Relaxed structures: Ta2NbN3

One point defect at a time was put into Ta2NbN3: Nb vacancy; H interstitial; B interstitial. The perfect cell has 24 atoms. Its lattice was held, and the atoms relaxed.

A neutral Nb vacancy in Ta2NbN3 (Pmc21), 24-atom cell, relaxed in PBE (VASP):
23
Lattice="-5.8449 0 0 2.9224 0 5.2349 0 9.0629 0" pbc="T T T"
Ta -4.384 0.72 0.039
Ta -2.94 6.789 0.031
Ta 0.017 6.789 0.031
Ta -1.461 0.821 0.063
N -2.977 2.204 0.582
N 0.055 2.204 0.582
N -3.002 5.061 1.017
N 0.079 5.061 1.017
N -2.916 8.559 1.066
N -0.006 8.559 1.066
Nb -1.461 5.29 2.487
Ta -2.947 2.278 2.591
Ta 0.024 2.278 2.591
Nb 1.461 5.252 2.652
Ta -1.461 8.306 2.652
Ta 1.461 8.308 2.666
N -2.928 6.801 3.218
N 0.006 6.801 3.218
N -2.816 4.047 3.505
N -0.107 4.047 3.505
N -2.934 0.511 3.674
N 0.011 0.511 3.674
Nb -1.461 3.785 5.201

A neutral H interstitial in Ta2NbN3 (Pmc21), 24-atom cell, relaxed in PBE (VASP):
25
Lattice="-5.8449 0 0 2.9224 0 5.2349 0 9.0629 0" pbc="T T T"
Ta -4.384 0.756 0.013
Ta -1.461 0.753 0.015
N -2.915 2.252 0.56
N -0.007 2.252 0.56
N -2.926 5.04 1
N 0.004 5.04 1
N -2.922 8.579 1.041
N -0.001 8.579 1.041
H -4.384 3.306 2.006
Ta -2.903 2.246 2.625
Ta -0.02 2.246 2.625
Nb -4.384 5.336 2.595
Nb -1.461 5.298 2.593
Ta -1.461 8.311 2.632
Ta 1.461 8.312 2.631
N -2.924 6.814 3.187
N 0.001 6.814 3.187
N -2.911 4.039 3.628
N -0.012 4.039 3.628
N -2.922 0.483 3.662
N -0.001 0.483 3.662
Nb -1.461 3.798 5.189
Nb 1.461 3.785 5.212
Ta -2.921 6.807 5.234
Ta -0.001 6.807 5.234

A neutral B interstitial in Ta2NbN3 (Pmc21), 24-atom cell, relaxed in PBE (VASP):
25
Lattice="-5.8449 0 0 2.9224 0 5.2349 0 9.0629 0" pbc="T T T"
Nb -1.461 3.855 0.2
N -2.93 2.236 0.445
N 0.008 2.236 0.445
N -2.968 5.063 1.01
N 0.046 5.063 1.01
N -2.913 8.585 0.959
N -0.01 8.585 0.959
Ta -2.857 2.161 2.447
Ta -0.066 2.161 2.447
Nb -4.384 5.46 2.535
Ta -1.461 8.306 2.55
Nb -1.461 5.303 2.607
Ta -4.384 8.341 2.556
N -2.901 6.842 3.143
N -0.021 6.842 3.143
B 1.461 3.331 3.379
N -2.914 0.468 3.572
N -0.008 0.468 3.572
N -3.038 3.997 3.586
N 0.116 3.997 3.586
Ta -1.461 0.737 5.153
Ta 1.461 0.746 5.15
Nb -1.461 3.786 5.169
Ta -2.926 6.804 5.186
Ta 0.003 6.804 5.186
